Relaxed structures: Li2O

Films of Li2O were cut with (001), (100), (110) or (101) faces. Each has the bulk's composition, and bare surfaces. The in-plane lattice was held at the bulk's, and all atoms relaxed.

The (001) surface of Li2O (P42/mnm), 12.2 Å film, relaxed in HSE06:
24
Lattice="4.2707 0 0 0 4.2707 0 0 0 23.7056" pbc="T T F"
Li 3.366 0.904 6.589
O 2.135 2.135 6.625
Li 0.904 3.366 6.589
O 0 0 7.971
Li 1.33 1.33 8.059
Li 2.941 2.941 8.059
Li 3.466 0.805 9.549
Li 0.805 3.466 9.549
O 2.135 2.135 9.597
O 0 0 11.068
Li 1.334 1.334 11.102
Li 2.937 2.937 11.102
Li 3.469 0.802 12.603
O 2.135 2.135 12.638
Li 0.802 3.469 12.603
O 0 0 14.109
Li 1.331 1.331 14.157
Li 2.94 2.94 14.157
Li 3.465 0.805 15.647
Li 0.805 3.465 15.647
O 2.135 2.135 15.734
O 0 0 17.08
Li 1.231 1.231 17.117
Li 3.04 3.04 17.117

The (001) surface of Li2O (P42/mnm), 12.2 Å film, relaxed in PBEsol:
24
Lattice="4.2838 0 0 0 4.2838 0 0 0 23.7056" pbc="T T F"
Li 3.378 0.906 6.572
O 2.142 2.142 6.616
Li 0.906 3.378 6.572
O 0 0 7.963
Li 1.332 1.332 8.053
Li 2.951 2.951 8.053
Li 3.474 0.809 9.543
Li 0.809 3.474 9.543
O 2.142 2.142 9.593
O 0 0 11.065
Li 1.335 1.335 11.101
Li 2.949 2.949 11.101
Li 3.477 0.807 12.605
O 2.142 2.142 12.64
Li 0.807 3.477 12.605
O 0 0 14.112
Li 1.333 1.333 14.163
Li 2.951 2.951 14.163
Li 3.474 0.81 15.653
O 2.142 2.142 15.743
Li 0.81 3.474 15.653
O 0 0 17.09
Li 1.236 1.236 17.133
Li 3.048 3.048 17.133

The (001) surface of Li2O (P42/mnm), 12.2 Å film, relaxed in r2SCAN:
24
Lattice="4.2775 0 0 0 4.2775 0 0 0 23.7056" pbc="T T F"
Li 3.375 0.903 6.564
O 2.139 2.139 6.614
Li 0.903 3.375 6.564
O 0 0 7.962
Li 1.332 1.332 8.05
Li 2.946 2.946 8.05
Li 3.471 0.806 9.542
Li 0.806 3.471 9.542
O 2.139 2.139 9.59
O 0 0 11.066
Li 1.335 1.335 11.1
Li 2.942 2.942 11.1
Li 3.474 0.804 12.605
O 2.139 2.139 12.64
Li 0.804 3.474 12.605
O 0 0 14.115
Li 1.332 1.332 14.164
Li 2.945 2.945 14.164
Li 3.47 0.807 15.656
O 2.139 2.139 15.743
Li 0.807 3.47 15.656
O 0 0 17.092
Li 1.236 1.236 17.141
Li 3.041 3.041 17.141

The (100) surface of Li2O (P42/mnm), 10.7 Å film, relaxed in HSE06:
15
Lattice="4.2707 0 0 0 3.0519 0 0 0 23.1807" pbc="T T F"
Li 1.579 0 6.529
O 2.108 1.526 7.29
Li 2.986 0 8.105
Li 0.786 1.526 8.628
O 4.269 0 9.454
Li 3.478 1.526 10.268
Li 1.346 0 10.774
O 2.135 1.526 11.59
Li 2.925 0 12.407
Li 0.793 1.526 12.913
O 0.001 0 13.727
Li 3.485 1.526 14.553
Li 1.285 0 15.076
O 2.163 1.526 15.891
Li 2.692 0 16.652

The (100) surface of Li2O (P42/mnm), 10.7 Å film, relaxed in PBEsol:
15
Lattice="4.2838 0 0 0 3.0588 0 0 0 23.1807" pbc="T T F"
Li 1.558 0 6.519
O 2.114 1.529 7.282
Li 3 0 8.091
Li 0.8 1.529 8.629
O 4.283 0 9.449
Li 3.482 1.529 10.262
Li 1.344 0 10.774
O 2.142 1.529 11.59
Li 2.94 0 12.406
Li 0.801 1.529 12.919
O 0.001 0 13.732
Li 3.484 1.529 14.552
Li 1.284 0 15.09
O 2.17 1.529 15.898
Li 2.726 0 16.662

The (100) surface of Li2O (P42/mnm), 10.7 Å film, relaxed in r2SCAN:
15
Lattice="4.2775 0 0 0 3.0604 0 0 0 23.1807" pbc="T T F"
Li 1.568 0 6.515
O 2.112 1.53 7.287
Li 2.992 0 8.095
Li 0.791 1.53 8.626
O 4.277 0 9.451
Li 3.482 1.53 10.265
Li 1.347 0 10.773
O 2.139 1.53 11.59
Li 2.93 0 12.408
Li 0.795 1.53 12.916
O 0.001 0 13.73
Li 3.487 1.53 14.554
Li 1.286 0 15.085
O 2.166 1.53 15.894
Li 2.709 0 16.666

The (110) surface of Li2O (P42/mnm), 12.1 Å film, relaxed in HSE06:
24
Lattice="6.0396 0 0 0 3.0519 0 0 0 24.3685" pbc="T T F"
Li 0 0 6.559
O 0 1.526 7.47
Li 1.939 1.526 7.579
Li 4.1 1.526 7.579
O 3.02 0 7.746
Li 0 0 8.73
Li 3.02 0 9.606
O 0 0 10.583
Li 1.143 1.526 10.672
Li 4.896 1.526 10.672
O 3.02 1.526 10.792
Li 3.02 0 11.887
Li 0 0 12.482
O 0 1.526 13.577
Li 1.876 1.526 13.697
Li 4.163 1.526 13.697
O 3.02 0 13.786
Li 0 0 14.762
Li 3.02 0 15.638
O 0 0 16.622
Li 1.081 1.526 16.79
Li 4.959 1.526 16.79
O 3.02 1.526 16.899
Li 3.02 0 17.81

The (110) surface of Li2O (P42/mnm), 12.1 Å film, relaxed in PBEsol:
24
Lattice="6.0582 0 0 0 3.0588 0 0 0 24.3685" pbc="T T F"
Li 0 0 6.53
O 0 1.529 7.456
Li 1.94 1.529 7.57
Li 4.118 1.529 7.57
O 3.029 0 7.733
Li 0 0 8.72
Li 3.029 0 9.595
O 0 0 10.579
Li 1.15 1.529 10.667
Li 4.909 1.529 10.667
O 3.029 1.529 10.786
Li 3.029 0 11.888
Li 0 0 12.48
O 0 1.529 13.582
Li 1.879 1.529 13.701
Li 4.179 1.529 13.701
O 3.029 0 13.789
Li 0 0 14.773
Li 3.029 0 15.648
O 0 0 16.635
Li 1.089 1.529 16.799
Li 4.969 1.529 16.799
O 3.029 1.529 16.912
Li 3.029 0 17.838

The (110) surface of Li2O (P42/mnm), 12.1 Å film, relaxed in r2SCAN:
24
Lattice="6.0493 0 0 0 3.0604 0 0 0 24.3685" pbc="T T F"
Li 0 0 6.535
O 0 1.53 7.462
Li 1.939 1.53 7.574
Li 4.11 1.53 7.574
O 3.025 0 7.743
Li 0 0 8.72
Li 3.025 0 9.605
O 0 0 10.578
Li 1.145 1.53 10.669
Li 4.904 1.53 10.669
O 3.025 1.53 10.792
Li 3.025 0 11.89
Li 0 0 12.479
O 0 1.53 13.576
Li 1.879 1.53 13.7
Li 4.17 1.53 13.7
O 3.025 0 13.79
Li 0 0 14.764
Li 3.025 0 15.648
O 0 0 16.625
Li 1.085 1.53 16.795
Li 4.964 1.53 16.795
O 3.025 1.53 16.906
Li 3.025 0 17.833

The (101) surface of Li2O (P42/mnm), 12.4 Å film, relaxed in HSE06:
30
Lattice="4.2707 0 0 0 5.2491 0 0 0 24.5093" pbc="T T F"
Li 3.469 0.263 6.678
Li 2.937 2.887 6.678
O 4.202 1.757 7.301
O 2.204 4.381 7.301
Li 1.354 0.71 8.004
Li 0.781 3.335 8.004
Li 3.49 1.993 9.041
Li 2.916 4.617 9.041
O 2.124 0.924 9.77
O 0.011 3.549 9.77
Li 1.349 2.474 10.534
Li 0.787 5.099 10.534
Li 2.916 1.14 11.491
Li 3.49 3.764 11.491
O 0 0.068 12.255
O 2.135 2.693 12.255
Li 0.78 1.621 13.018
Li 1.355 4.246 13.018
Li 3.484 0.287 13.975
Li 2.922 2.912 13.975
O 4.26 1.837 14.74
O 2.146 4.461 14.74
Li 1.355 0.768 15.469
Li 0.78 3.393 15.469
Li 3.489 2.051 16.505
Li 2.917 4.675 16.505
O 2.066 1.004 17.208
O 0.069 3.629 17.208
Li 1.334 2.499 17.831
Li 0.802 5.123 17.831

The (101) surface of Li2O (P42/mnm), 12.4 Å film, relaxed in PBEsol:
30
Lattice="4.2838 0 0 0 5.2638 0 0 0 24.5093" pbc="T T F"
Li 3.496 0.259 6.66
Li 2.929 2.891 6.66
O 4.216 1.771 7.288
O 2.21 4.403 7.288
Li 1.363 0.727 7.992
Li 0.779 3.359 7.992
Li 3.503 1.999 9.034
Li 2.923 4.631 9.034
O 2.131 0.932 9.763
O 0.011 3.564 9.763
Li 1.354 2.489 10.526
Li 0.788 5.121 10.526
Li 2.924 1.14 11.492
Li 3.501 3.772 11.492
O 0 0.068 12.255
O 2.142 2.7 12.255
Li 0.782 1.629 13.017
Li 1.36 4.261 13.017
Li 3.496 0.279 13.983
Li 2.93 2.911 13.983
O 4.273 1.837 14.746
O 2.153 4.469 14.746
Li 1.361 0.77 15.475
Li 0.781 3.401 15.475
Li 3.505 2.042 16.518
Li 2.92 4.673 16.518
O 2.074 0.998 17.221
O 0.068 3.63 17.221
Li 1.354 2.51 17.849
Li 0.787 5.141 17.849

The (101) surface of Li2O (P42/mnm), 12.4 Å film, relaxed in r2SCAN:
30
Lattice="4.2775 0 0 0 5.2596 0 0 0 24.5093" pbc="T T F"
Li 3.496 0.246 6.655
Li 2.92 2.876 6.655
O 4.208 1.758 7.291
O 2.209 4.388 7.291
Li 1.366 0.717 7.991
Li 0.773 3.347 7.991
Li 3.5 1.992 9.034
Li 2.917 4.622 9.034
O 2.128 0.925 9.764
O 0.011 3.555 9.764
Li 1.354 2.482 10.528
Li 0.784 5.112 10.528
Li 2.918 1.139 11.491
Li 3.499 3.768 11.491
O 0 0.068 12.255
O 2.139 2.698 12.255
Li 0.779 1.628 13.018
Li 1.36 4.258 13.018
Li 3.493 0.284 13.982
Li 2.923 2.914 13.982
O 4.267 1.841 14.746
O 2.149 4.471 14.746
Li 1.361 0.775 15.475
Li 0.778 3.405 15.475
Li 3.505 2.049 16.518
Li 2.912 4.679 16.518
O 2.069 1.008 17.219
O 0.07 3.638 17.219
Li 1.357 2.52 17.855
Li 0.782 5.15 17.855
